Relaxed structures: PbBi

Biaxial strain was applied to PbBi in the (001) plane. Positive strain is tensile. Indices refer to the conventional cell of the ordered crystal (C2/m). The atoms and the rest of the lattice relaxed, so that the only stress is the imposed one.

PbBi (C2/m), -1.6% biaxial strain in the (001) plane, relaxed in PBE:
{"group": "C2/m", "cell": {"a": 15.69, "b": 4.669, "c": 7.741, "beta": 97.88}, "sites": [["Bi", "4i", 0.0664, 0, 0.1933], ["Bi", "4i", 0.194, 0, 0.5659], ["Pb", "4i", 0.0564, 0.5, 0.6872], ["Pb", "4i", 0.1817, 0.5, 0.0558]]}

PbBi (C2/m), -0.8% biaxial strain in the (001) plane, relaxed in PBE:
{"group": "C2/m", "cell": {"a": 15.811, "b": 4.706, "c": 7.577, "beta": 96.19}, "sites": [["Bi", "4i", 0.0648, 0, 0.1908], ["Bi", "4i", 0.1954, 0, 0.5696], ["Pb", "4i", 0.0565, 0.5, 0.6866], ["Pb", "4i", 0.1815, 0.5, 0.0553]]}

PbBi (C2/m), +0.8% biaxial strain in the (001) plane, relaxed in PBE (doubtful):
{"group": "C2/m", "cell": {"a": 16.065, "b": 4.782, "c": 7.315, "beta": 93.73}, "sites": [["Bi", "4i", 0.0653, 0, 0.1919], ["Bi", "4i", 0.1972, 0, 0.5751], ["Pb", "4i", 0.0555, 0.5, 0.6849], ["Pb", "4i", 0.1801, 0.5, 0.05]]}

PbBi (C2/m), +1.6% biaxial strain in the (001) plane, other dimensions held, relaxed in PBE:
{"group": "C2/m", "cell": {"a": 16.192, "b": 4.82, "c": 7.434, "beta": 94.82}, "sites": [["Bi", "4i", 0.0644, 0, 0.1905], ["Bi", "4i", 0.1979, 0, 0.5723], ["Pb", "4i", 0.0547, 0.5, 0.6868], ["Pb", "4i", 0.1797, 0.5, 0.0541]]}
